Monoclinic W3MoN4 from first principles

The starting structure is that of WN (P-6m2), with 1/4 of the W replaced by Mo in one ordered arrangement.

We optimised the atoms and lattice with plane-wave PBE in VASP, keeping the symmetry. For comparison we relaxed it with the machine-learned potential MACE-MPA-0 and SCAN (VASP).

Computing times, on virtual CPUs of a shared server
Method | k-points | One run
PBE (VASP) | 14×14×5 | 2.3 min on 6 CPUs
SCAN (VASP) | 14×14×5 | 2.6 min on 16 CPUs
MACE-MPA-0 | n/a | under 1 s on 1 CPU
One run is the wall time to compute the 8-atom cell from scratch, at fixed geometry with those k-points, plus any analysis of its bands, orbitals and charges, which differs between methods.

The density of states is a broadened average over interpolated bands, and can be 20% or more from the value at the Fermi level itself.

data_W3MoN4
_symmetry_space_group_name_H-M 'Cm'
_symmetry_Int_Tables_number 8
_cell_length_a 7.622
_cell_length_b 2.872
_cell_length_c 7.647
_cell_angle_alpha 90
_cell_angle_beta 98.6
_cell_angle_gamma 90
loop_
_atom_site_label
_atom_site_fract_x
_atom_site_fract_y
_atom_site_fract_z
N1 0.8322 0 0.833
N2 0.078 0 0.5904
N3 0.3374 0 0.331
N4 0.5854 0 0.0792
Mo1 0.6266 0 0.3747
W1 0.124 0 0.8749
W2 0.3737 0 0.6226
W3 0.8761 0 0.1275

Property | Method and value
Formation energy (eV/atom) | PBE gives −0.157, MACE-MPA-0 gives −0.300, SCAN gives −0.196
Volume per atom (Å³) | PBE gives 10.34, MACE-MPA-0 gives 9.85, SCAN gives 10.06
Bulk modulus (GPa) | MACE-MPA-0 gives 468
Density of states at E_F (states/eV per atom) | PBE gives 0.53, SCAN gives 0.48

It has no band gap in PBE, and the states at the Fermi level are mainly W d and Mo d. Local-orbital PBEsol in the program CP2K disagrees on the formation energy, giving −0.445 eV/atom.

At 0 K, MACE-MPA-0 finds no imaginary vibration in a supercell of 32 atoms.